Relaxed structures: TlBr2I

In TlBr2I, every Tl atom was replaced by Sc, Ga or In. Each began in the structure of TlBr2I, and the atoms and the lattice relaxed within its symmetry.

TlBr2I (C2/m), relaxed in r2SCAN+rVV10 (our DFT code):
{"group": "C2/m", "cell": {"a": 10.337, "b": 4.843, "c": 5.721, "beta": 97.27}, "sites": [["Br", "4i", 0.1968, 0, 0.2279], ["I", "2c", 0, 0, 0.5], ["Tl", "2b", 0, 0.5, 0]]}

TlBr2I (C2/m), relaxed in LDA (GPAW):
{"group": "C2/m", "cell": {"a": 10.201, "b": 4.597, "c": 5.567, "beta": 96.62}, "sites": [["Br", "4i", 0.2007, 0.5, 0.2251], ["I", "2d", 0, 0.5, 0.5], ["Tl", "2a", 0, 0, 0]]}

TlBr2I (C2/m), relaxed in rev-vdW-DF2 (CP2K):
{"group": "C2/m", "cell": {"a": 10.485, "b": 4.87, "c": 5.811, "beta": 97.48}, "sites": [["Br", "4i", 0.1962, 0, 0.2278], ["I", "2c", 0, 0, 0.5], ["Tl", "2b", 0, 0.5, 0]]}

ScBr2I (C2/m), unstable to distortion according to a learned potential, relaxed in r2SCAN+rVV10 (our DFT code):
{"group": "C2/m", "cell": {"a": 12.604, "b": 3.634, "c": 5.967, "beta": 118.21}, "sites": [["Br", "4i", 0.1742, 0, 0.174], ["I", "2c", 0, 0, 0.5], ["Sc", "2b", 0, 0.5, 0]]}

ScBr2I (started in C2/m), unstable to distortion according to a learned potential, relaxed in rVV10 (our DFT code) (doubtful: it relaxed to a cell whose proportions differ from the given one's by over 8%):
{"group": "Immm", "cell": {"a": 3.652, "b": 6.054, "c": 11.097}, "sites": [["Br", "4j", 0, 0.5, 0.1764], ["I", "2a", 0, 0, 0], ["Sc", "2c", 0, 0, 0.5]]}

GaBr2I (C2/m), unstable to distortion according to a learned potential, relaxed in r2SCAN+rVV10 (our DFT code):
{"group": "C2/m", "cell": {"a": 10.578, "b": 4.407, "c": 5.688, "beta": 97.93}, "sites": [["Br", "4i", 0.1865, 0.5, 0.2174], ["Ga", "2a", 0, 0, 0], ["I", "2d", 0, 0.5, 0.5]]}

GaBr2I (C2/m), unstable to distortion according to a learned potential, relaxed in rVV10 (our DFT code):
{"group": "C2/m", "cell": {"a": 10.622, "b": 4.446, "c": 5.769, "beta": 97.93}, "sites": [["Br", "4i", 0.1898, 0, 0.2168], ["Ga", "2b", 0, 0.5, 0], ["I", "2c", 0, 0, 0.5]]}

GaBr2I (C2/m), unstable to distortion according to a learned potential, relaxed in rev-vdW-DF2 (CP2K):
{"group": "C2/m", "cell": {"a": 10.656, "b": 4.444, "c": 5.748, "beta": 98.01}, "sites": [["Br", "4i", 0.1876, 0.5, 0.2164], ["Ga", "2a", 0, 0, 0], ["I", "2d", 0, 0.5, 0.5]]}

InBr2I (C2/m), relaxed in rVV10 (our DFT code):
{"group": "C2/m", "cell": {"a": 10.333, "b": 4.794, "c": 5.838, "beta": 97.33}, "sites": [["Br", "4i", 0.2003, 0, 0.2268], ["I", "2c", 0, 0, 0.5], ["In", "2b", 0, 0.5, 0]]}

InBr2I (C2/m), relaxed in LDA (GPAW):
{"group": "C2/m", "cell": {"a": 10.045, "b": 4.572, "c": 5.565, "beta": 96.9}, "sites": [["Br", "4i", 0.2031, 0, 0.224], ["I", "2c", 0, 0, 0.5], ["In", "2b", 0, 0.5, 0]]}

InBr2I (C2/m), relaxed in rev-vdW-DF2 (CP2K):
{"group": "C2/m", "cell": {"a": 10.363, "b": 4.838, "c": 5.813, "beta": 97.68}, "sites": [["Br", "4i", 0.1972, 0, 0.2259], ["I", "2c", 0, 0, 0.5], ["In", "2b", 0, 0.5, 0]]}

ScBr2I (C2/m), held on the lattice of TlBr2I, relaxed in r2SCAN+rVV10 (our DFT code):
{"group": "C2/m", "cell": {"a": 10.332, "b": 4.844, "c": 5.722, "beta": 97.29}, "sites": [["Br", "4i", 0.1654, 0, 0.0593], ["I", "2c", 0, 0, 0.5], ["Sc", "2b", 0, 0.5, 0]]}

ScBr2I (C2/m), held on the lattice of TlBr2I, relaxed in rVV10 (our DFT code):
{"group": "C2/m", "cell": {"a": 10.434, "b": 4.826, "c": 5.808, "beta": 97.27}, "sites": [["Br", "4i", 0.1644, 0, 0.0611], ["I", "2c", 0, 0, 0.5], ["Sc", "2b", 0, 0.5, 0]]}

ScBr2I (C2/m), held on the lattice of TlBr2I, relaxed in rev-vdW-DF2 (CP2K):
{"group": "C2/m", "cell": {"a": 10.485, "b": 4.87, "c": 5.812, "beta": 97.51}, "sites": [["Br", "4i", 0.1632, 0, 0.0599], ["I", "2c", 0, 0, 0.5], ["Sc", "2b", 0, 0.5, 0]]}
